Relaxed structures: Ba3Si4

One point defect at a time was put into Ba3Si4: Si vacancy (8-fold site); Si vacancy (3-fold site); Ba interstitial. The perfect cell has 28 atoms. Its lattice was held, and the atoms relaxed.

Ba3Si4 (P42/mnm), relaxed in PBEsol (VASP):
{"group": "P4_2/mnm", "cell": {"a": 8.388, "c": 11.799}, "sites": [["Ba", "4d", 0, 0.5, 0.25], ["Ba", "4e", 0, 0, 0.1676], ["Ba", "4f", 0.1644, 0.8356, 0.5], ["Si", "8i", 0.0977, 0.6969, 0], ["Si", "8j", 0.1986, 0.1986, 0.3553]]}

A neutral Si vacancy (8-fold site) in Ba3Si4 (P42/mnm), 28-atom cell, relaxed in PBEsol (VASP):
27
Lattice="8.3883 0 0 0 8.3883 0 0 0 11.7993" pbc="T T T"
Ba 2.786 2.786 0.004
Ba 5.499 5.499 0.086
Si 5.881 2.502 1.73
Si 2.502 5.881 1.73
Ba 8.365 8.365 1.978
Ba 8.378 4.202 2.972
Ba 4.202 8.378 2.972
Ba 4.241 4.241 3.98
Si 1.668 1.668 4.171
Si 6.714 6.714 4.259
Ba 6.968 1.465 5.816
Ba 1.465 6.968 5.816
Si 3.368 1.638 5.88
Si 1.638 3.368 5.88
Si 6.857 5.12 6.019
Si 5.12 6.857 6.019
Si 1.622 1.622 7.556
Ba 4.185 4.185 7.826
Ba 4.15 0.026 8.822
Ba 0.026 4.15 8.822
Ba 8.331 8.331 9.786
Si 5.88 2.528 10.06
Si 2.528 5.88 10.06
Si 5.812 0.825 11.784
Si 7.58 2.51 11.784
Si 0.825 5.812 11.784
Si 2.51 7.58 11.784

A neutral Si vacancy (3-fold site) in Ba3Si4 (P42/mnm), 28-atom cell, relaxed in PBEsol (VASP):
27
Lattice="8.3883 0 0 0 8.3883 0 0 0 11.7993" pbc="T T T"
Ba 2.839 2.762 0
Si 7.982 3.016 0
Si 0.453 5.438 0
Ba 5.504 5.573 0
Si 2.739 7.67 0
Si 5.99 2.55 1.245
Si 2.34 5.833 1.509
Ba 8.375 0.042 1.881
Ba 4.189 8.372 2.825
Ba 8.365 4.202 3.058
Ba 4.201 4.174 3.826
Si 1.726 1.628 4.158
Si 6.65 6.754 4.157
Ba 7.058 1.3 5.9
Si 3.43 1.605 5.9
Si 1.701 3.317 5.9
Si 6.692 5.068 5.9
Si 4.941 6.757 5.9
Ba 1.358 7.003 5.9
Si 1.726 1.628 7.641
Si 6.65 6.754 7.642
Ba 4.201 4.174 7.973
Ba 8.365 4.202 8.741
Ba 4.189 8.372 8.974
Ba 8.375 0.042 9.919
Si 2.34 5.833 10.29
Si 5.99 2.55 10.554

A neutral Ba interstitial in Ba3Si4 (P42/mnm), 28-atom cell, relaxed in PBEsol (VASP):
29
Lattice="8.3883 0 0 0 8.3883 0 0 0 11.7993" pbc="T T T"
Ba 5.603 5.719 0.06
Si 0.777 5.965 0.217
Si 2.59 7.674 0.155
Ba 2.238 3.277 1.427
Si 5.641 2.698 1.499
Ba 8.272 0.181 2.025
Si 2.301 6.298 2.135
Ba 4.27 0.189 3.04
Ba 8.099 4.297 3.154
Ba 4.227 4.355 4.058
Si 1.644 1.843 4.238
Si 6.706 6.872 4.265
Ba 1.391 7.138 5.784
Si 3.383 1.729 5.939
Si 1.614 3.498 5.978
Si 6.783 5.133 5.959
Si 5.018 6.898 5.957
Ba 7.024 1.506 6.133
Si 1.728 1.759 7.679
Si 6.757 6.821 7.652
Ba 4.24 4.342 7.859
Ba 4.182 8.213 8.763
Ba 0.074 4.385 8.877
Si 6.183 2.415 9.782
Ba 0.067 8.387 9.891
Si 2.583 5.756 10.418
Ba 3.163 2.353 10.49
Si 5.85 0.892 11.7
Si 7.558 2.705 11.762
